Trigonal BaInVF6 from first principles

BaInVF6 was modelled from CaInVF6 (P312) by replacing Ca by Ba.

We optimised the atoms and lattice with plane-wave HSE06 in VASP, keeping the symmetry. For comparison we relaxed it with r2SCAN (VASP) and the machine-learned potential SevenNet-l3i5.

Computing times, on virtual CPUs of a shared Intel Xeon server
Method | k-points | One run
HSE06 (VASP) | 3×3×3 | not given
r2SCAN (VASP) | 6×6×6 | not given
SevenNet-l3i5 | n/a | under 1 s on 1 CPU
PBEsol+DMFT (w2dynamics) | 6×6×6 | 5.7 min on 8 CPUs
One run is the wall time to compute the 9-atom cell from scratch, at fixed geometry with those k-points, plus any analysis of its bands, orbitals and charges, which differs between methods. Semilocal runs correct the energies, forces and stresses of HSE06 (VASP) for a coarse k-mesh, and a single run's time leaves them out. DMFT's k-points and times are for primitive cells, which can have fewer atoms, and one run covers its bands and all the iterations of its loop.

A machine-learned potential finds that this structure, once disturbed, distorts and gains at least 51 meV per atom. The HSE06 k-mesh is coarse, which can put its gap about 0.1 eV off. The spins were started parallel, and another order may lie lower.

The crystal is trigonal (P312). Its primitive cell in JSON:
{"lattice_angstrom": [[0.0, 5.3909, 3.1125], [0.0, -5.3909, 3.1125], [5.4598, 0.0, 0.0]], "species": ["F", "F", "F", "F", "F", "F", "Ba", "V", "In"], "fractional": [[0.4051, 0.073, 0.8001], [0.927, 0.332, 0.8001], [0.668, 0.5949, 0.8001], [0.927, 0.5949, 0.1999], [0.668, 0.073, 0.1999], [0.4051, 0.332, 0.1999], [0.0, 0.0, 0.0], [0.6667, 0.3333, 0.0], [0.3333, 0.6667, 0.5]]}

Property | Method and value
Band gap (eV) | HSE06 gives 3.57, r2SCAN gives 1.09
Formation energy (eV/atom) | HSE06 gives −3.185, r2SCAN gives −3.180
Spin moment per atom (μB) | HSE06 gives 0.22, r2SCAN gives 0.22
Volume per atom (Å³) | HSE06 gives 20.36, r2SCAN gives 19.11, SevenNet-l3i5 gives 21.59

PBEsol in the program VASP disagrees on the band gap, giving 0.00 eV. Dynamical mean-field theory (PBEsol+DMFT in w2dynamics; U = 5.8 eV and J = 0.64 eV on V d; a static U of 12 eV on F p) describes the paramagnet at 600 K. Such results depend on U and J. The paramagnet is an insulator, but the Monte Carlo doesn't settle the size of its gap. It has unscreened d moments of up to 2.0 μB.

At 0 K, SevenNet-l3i5 finds it unstable against strain.